SmCr2GaC (Cmcm)

The starting structure is that of ErFe2SiC (Cmcm), with Er replaced by Sm, Fe replaced by Cr, and Si replaced by Ga.

VASP relaxed the atoms and the lattice in PBE, with PBE PAW potentials (C, Cr_pv, Ga_d, Sm_3), a 520 eV cutoff, Gaussian smearing of 0.1 eV and 8×8×4 k-points along the computed cell's own vectors. The spins are collinear and spin–orbit coupling is left out, so no moment has an orbital part. An atom's moment is the part within a sphere round it, so the atoms' moments needn't add up to the cell's.

Computing times, on virtual CPUs of a shared Intel Xeon server
Method | k-points | Work | Runs | Total CPU time
PBE (VASP) | 8×8×4 | 1 cell of 10 atoms, relaxed | 8 | 3.4 h
A total includes any relaxation, mostly from another method's geometry, and further runs for band edges, spin states, other properties or references, whose cells and meshes can differ.

The 4f electrons of Sm are frozen in the core, as in Sm³⁺, so no computed moment includes theirs. By Hund's rules the free ion has 0.71 μB, from spin and orbit together, and a crystal's field can lower that. The PBE formation energy is against the pure elements, each relaxed by the same method, and has no fitted corrections. In a test on known compounds, such values lay typically 0.05 eV per atom from measured enthalpies, and over 0.18 in one case of ten. It doesn't show whether the crystal is stable against other compounds.

The crystal is orthorhombic, Cmcm (No. 63), with a = 3.710 Å, b = 10.578 Å, c = 7.644 Å. These and the sites are of the conventional cell, and the computed one has 10 atoms.

Element | Site | Position | Spin moment in PBE, without the 4f electrons of Sm (μB)
C | 4a | 0, 0, 0 | 0.00
Cr | 8f | 0, 0.1756, 0.0540 | 0.00
Ga | 4c | 0, 0.7443, 1/4 | 0.00
Sm | 4c | 0, 0.4676, 1/4 | 0.00

Property | Method and value
Net spin moment of the 10-atom cell, without the 4f electrons of Sm | PBE gives 0.00 μB
Formation energy | PBE gives −0.130 eV/atom
Volume | PBE gives 15.00 Å³ per atom

In PBE the state given has no atom with a moment of 0.1 μB or more, and no gap or one of under 0.1 eV. Its spins started with sizes of 3 μB on Cr. The crystal was first relaxed from a start with parallel spins, and two other patterns of signs were then tried at that geometry. Both ended with much the same moments as the first. An order that wasn't tried may lie lower. The relaxation kept the symmetry of the atoms and their starting spins. Any distortions of under 0.02 Å were then averaged out.